Relaxed structures: Ba2SrZn2Ga2

Films of Ba2SrZn2Ga2 with (11-20) faces were cut to different thicknesses. Each has the bulk's composition, and bare surfaces. Indices refer to the conventional cell of the ordered crystal (R-3m). The in-plane lattice was held at the bulk's, and all atoms relaxed.

Ba2SrZn2Ga2 (R-3m), relaxed in PBEsol:
{"group": "R-3m", "cell": {"a": 4.491, "c": 38.563}, "sites": [["Ba", "6c", 0, 0, 0.1112], ["Ga", "6c", 0, 0, 0.2768], ["Sr", "3a", 0, 0, 0], ["Zn", "6c", 0, 0, 0.3871]]}

The (11-20) surface of Ba2SrZn2Ga2 (R-3m), 4.5 Å film, relaxed in r2SCAN:
14
Lattice="13.7136 0.1239 0 -1.5534 7.6583 0 0 0 15.249" pbc="T T F"
Sr -0.777 3.829 5.492
Ga 1.481 1.612 6.642
Ga 10.679 6.17 6.642
Zn 12.675 0.996 6.838
Ba 8.933 3.457 6.85
Ba 3.227 4.326 6.85
Zn -0.515 6.786 6.838
Ba 4.004 0.496 8.399
Zn 0.261 2.957 8.411
Zn 11.899 4.826 8.411
Ba 8.157 7.286 8.399
Ga 11.456 2.341 8.607
Ga 0.705 5.441 8.607
Sr 0 0 9.757

The (11-20) surface of Ba2SrZn2Ga2 (R-3m), 4.5 Å film, relaxed in PBEsol:
14
Lattice="13.1121 0.0137 0 -1.5465 7.6243 0 0 0 15.249" pbc="T T F"
Sr -0.773 3.812 5.506
Ga 1.422 1.624 6.595
Ga 10.143 6.014 6.595
Zn 12.035 0.88 6.792
Zn -0.47 6.758 6.792
Ba 8.46 3.273 6.855
Ba 3.105 4.365 6.855
Ba 3.878 0.553 8.394
Ba 7.687 7.085 8.394
Zn 0.304 2.946 8.457
Zn 11.262 4.692 8.457
Ga 10.916 2.201 8.654
Ga 0.649 5.437 8.654
Sr 0 0 9.742

The (11-20) surface of Ba2SrZn2Ga2 (R-3m), 6.7 Å film, relaxed in r2SCAN:
21
Lattice="13.7136 0.1239 0 -1.5534 7.6583 0 0 0 17.498" pbc="T T F"
Ba 8.707 3.015 6.318
Ba 3.453 4.767 6.318
Ga 2.011 1.778 6.624
Sr -0.777 3.829 6.622
Ga 10.149 6.005 6.624
Zn 11.31 0.799 6.668
Zn 0.85 6.983 6.668
Sr 0 0 8.749
Ba 4.59 1.024 8.749
Ga 10.846 2.201 8.749
Zn 1.727 3.051 8.749
Zn 10.433 4.732 8.749
Ga 1.314 5.581 8.749
Ba 7.57 6.758 8.749
Zn 11.31 0.799 10.83
Zn 0.85 6.983 10.83
Ga 2.011 1.778 10.874
Sr -0.777 3.829 10.876
Ga 10.149 6.005 10.874
Ba 8.707 3.015 11.18
Ba 3.453 4.767 11.18

The (11-20) surface of Ba2SrZn2Ga2 (R-3m), 6.7 Å film, relaxed in PBEsol:
21
Lattice="13.1121 0.0137 0 -1.5465 7.6243 0 0 0 17.498" pbc="T T F"
Ba 8.253 2.913 6.384
Ba 3.312 4.725 6.384
Zn 10.832 0.732 6.626
Ga 1.894 1.742 6.577
Sr -0.773 3.812 6.565
Ga 9.671 5.895 6.577
Zn 0.734 6.906 6.626
Sr 0 0 8.749
Ba 4.358 0.963 8.749
Ga 10.366 2.105 8.749
Zn 1.603 2.998 8.749
Zn 9.963 4.64 8.749
Ga 1.199 5.533 8.749
Ba 7.207 6.675 8.749
Zn 10.832 0.732 10.872
Ga 1.894 1.742 10.921
Sr -0.773 3.812 10.933
Ga 9.671 5.895 10.921
Zn 0.734 6.906 10.872
Ba 8.253 2.913 11.114
Ba 3.312 4.725 11.114

The (11-20) surface of Ba2SrZn2Ga2 (R-3m), 9.0 Å film, relaxed in r2SCAN:
28
Lattice="13.7136 0.1239 0 -1.5534 7.6583 0 0 0 19.7469" pbc="T T F"
Ba 8.833 3.084 6.227
Ba 3.327 4.698 6.227
Ga 1.884 1.771 6.578
Sr -0.777 3.829 6.628
Ga 10.276 6.011 6.578
Zn 11.416 0.781 6.736
Zn 0.745 7.001 6.736
Ba 4.501 0.963 8.711
Ga 10.821 2.22 8.733
Ga 1.339 5.562 8.733
Ba 7.659 6.819 8.711
Zn 1.772 3.026 8.788
Zn 10.389 4.756 8.788
Sr 0 0 8.908
Sr -0.777 3.829 10.839
Zn 11.165 0.927 10.959
Ga 2.116 1.733 11.014
Ba 8.436 2.99 11.036
Ba 3.724 4.792 11.036
Ga 10.044 6.05 11.014
Zn 0.995 6.855 10.959
Zn 1.521 3.172 13.011
Zn 10.639 4.611 13.011
Sr 0 0 13.119
Ga 11.053 2.182 13.168
Ga 1.108 5.601 13.168
Ba 4.104 0.869 13.52
Ba 8.056 6.913 13.52

The (11-20) surface of Ba2SrZn2Ga2 (R-3m), 9.0 Å film, relaxed in PBEsol:
28
Lattice="13.1121 0.0137 0 -1.5465 7.6243 0 0 0 19.7469" pbc="T T F"
Ba 8.345 2.984 6.29
Ba 3.22 4.654 6.29
Ga 1.769 1.731 6.556
Sr -0.773 3.812 6.602
Ga 9.796 5.907 6.556
Zn 10.95 0.719 6.707
Zn 0.615 6.919 6.707
Ba 4.332 0.924 8.694
Ga 10.299 2.11 8.738
Ga 1.267 5.528 8.738
Ba 7.234 6.714 8.694
Zn 1.672 2.988 8.784
Zn 9.894 4.65 8.784
Sr 0 0 8.93
Sr -0.773 3.812 10.817
Zn 10.667 0.838 10.963
Ga 2.04 1.716 11.009
Ga 9.526 5.922 11.009
Zn 0.899 6.8 10.963
Ba 8.007 2.902 11.052
Ba 3.558 4.736 11.052
Zn 1.389 3.107 13.04
Zn 10.177 4.531 13.04
Sr 0 0 13.145
Ga 10.57 2.095 13.191
Ga 0.996 5.543 13.191
Ba 3.993 0.842 13.457
Ba 7.572 6.796 13.457

The (11-20) surface of Ba2SrZn2Ga2 (R-3m), 11.2 Å film, relaxed in r2SCAN:
35
Lattice="13.7136 0.1239 0 -1.5534 7.6583 0 0 0 21.9959" pbc="T T F"
Ba 8.957 3.11 6.192
Ba 3.203 4.672 6.192
Ga 1.723 1.706 6.54
Ga 10.438 6.076 6.54
Zn 11.59 0.832 6.713
Sr -0.777 3.829 6.685
Zn 0.571 6.95 6.713
Ba 4.39 0.927 8.577
Ba 7.77 6.855 8.577
Ga 10.862 2.242 8.764
Zn 1.693 3.006 8.795
Zn 10.467 4.776 8.795
Ga 1.298 5.54 8.764
Sr 0 0 8.977
Zn 11.168 0.937 10.998
Ga 2.109 1.765 10.998
Ba 8.451 3.032 10.998
Sr -0.777 3.829 10.998
Ba 3.709 4.75 10.998
Ga 10.051 6.017 10.998
Zn 0.992 6.846 10.998
Sr 0 0 13.019
Ga 10.862 2.242 13.232
Zn 1.693 3.006 13.201
Zn 10.467 4.776 13.201
Ga 1.298 5.54 13.232
Ba 4.39 0.927 13.419
Ba 7.77 6.855 13.419
Zn 11.59 0.832 15.283
Sr -0.777 3.829 15.311
Zn 0.571 6.95 15.283
Ga 1.723 1.706 15.456
Ga 10.438 6.076 15.456
Ba 8.957 3.11 15.804
Ba 3.203 4.672 15.804

The (11-20) surface of Ba2SrZn2Ga2 (R-3m), 11.2 Å film, relaxed in PBEsol:
35
Lattice="13.1121 0.0137 0 -1.5465 7.6243 0 0 0 21.9959" pbc="T T F"
Ba 8.607 3.037 6.246
Ba 2.958 4.601 6.246
Ga 1.375 1.614 6.542
Ga 10.19 6.024 6.542
Zn 11.481 0.823 6.683
Sr -0.773 3.812 6.685
Zn 0.085 6.815 6.683
Ba 4.112 0.877 8.392
Ba 7.453 6.761 8.392
Ga 10.416 2.11 8.777
Zn 1.556 2.97 8.81
Zn 10.009 4.668 8.81
Ga 1.149 5.528 8.777
Sr 0 0 9.162
Zn 10.557 0.798 10.998
Ga 2.176 1.777 10.998
Ba 7.979 2.882 10.998
Sr -0.773 3.812 10.998
Ba 3.587 4.756 10.998
Ga 9.39 5.861 10.998
Zn 1.009 6.84 10.998
Sr 0 0 12.834
Ga 10.416 2.11 13.219
Zn 1.556 2.97 13.186
Zn 10.009 4.668 13.186
Ga 1.149 5.528 13.219
Ba 4.112 0.877 13.604
Ba 7.453 6.761 13.604
Zn 11.481 0.823 15.313
Sr -0.773 3.812 15.311
Zn 0.085 6.815 15.313
Ga 1.375 1.614 15.454
Ga 10.19 6.024 15.454
Ba 8.607 3.037 15.75
Ba 2.958 4.601 15.75
